Relaxed structures: HfZrO4

A uniaxial stress strained HfZrO4 along [100]. Positive strain is tensile. The atoms and the rest of the lattice relaxed, so that the only stress is the imposed one.

HfZrO4 (P-4m2), -2% uniaxial strain along [100], relaxed in PBE (GPAW):
{"group": "Pmm2", "cell": {"a": 3.537, "b": 3.654, "c": 5.258}, "sites": [["Hf", "1a", 0, 0, 0.0034], ["O", "1b", 0, 0.5, 0.1945], ["O", "1b", 0, 0.5, 0.6974], ["O", "1c", 0.5, 0, 0.3044], ["O", "1c", 0.5, 0, 0.8025], ["Zr", "1d", 0.5, 0.5, 0.4979]]}

HfZrO4 (P-4m2), -1% uniaxial strain along [100], relaxed in PBE (GPAW):
{"group": "Pmm2", "cell": {"a": 3.573, "b": 3.63, "c": 5.252}, "sites": [["Hf", "1a", 0, 0, 0.0017], ["O", "1b", 0, 0.5, 0.1952], ["O", "1b", 0, 0.5, 0.6969], ["O", "1c", 0.5, 0, 0.304], ["O", "1c", 0.5, 0, 0.8033], ["Zr", "1d", 0.5, 0.5, 0.499]]}

HfZrO4 (P-4m2), +1% uniaxial strain along [100], relaxed in PBE (GPAW):
{"group": "Pmm2", "cell": {"a": 3.586, "b": 3.645, "c": 5.243}, "sites": [["Hf", "1a", 0, 0, 0.0017], ["O", "1b", 0, 0.5, 0.1947], ["O", "1b", 0, 0.5, 0.6963], ["O", "1c", 0.5, 0, 0.3045], ["O", "1c", 0.5, 0, 0.8039], ["Zr", "1d", 0.5, 0.5, 0.4989]]}

HfZrO4 (P-4m2), +2% uniaxial strain along [100], relaxed in PBE (GPAW):
{"group": "Pmm2", "cell": {"a": 3.564, "b": 3.681, "c": 5.242}, "sites": [["Hf", "1a", 0, 0, 0.0034], ["O", "1b", 0, 0.5, 0.1935], ["O", "1b", 0, 0.5, 0.6962], ["O", "1c", 0.5, 0, 0.3053], ["O", "1c", 0.5, 0, 0.8037], ["Zr", "1d", 0.5, 0.5, 0.4978]]}

HfZrO4 (P-4m2), +2% uniaxial strain along [100], other dimensions held, relaxed in PBE (GPAW):
{"group": "Pmm2", "cell": {"a": 3.609, "b": 3.681, "c": 5.254}, "sites": [["Hf", "1a", 0, 0, 0.0023], ["O", "1b", 0, 0.5, 0.1917], ["O", "1b", 0, 0.5, 0.6932], ["O", "1c", 0.5, 0, 0.3073], ["O", "1c", 0.5, 0, 0.8069], ["Zr", "1d", 0.5, 0.5, 0.4986]]}
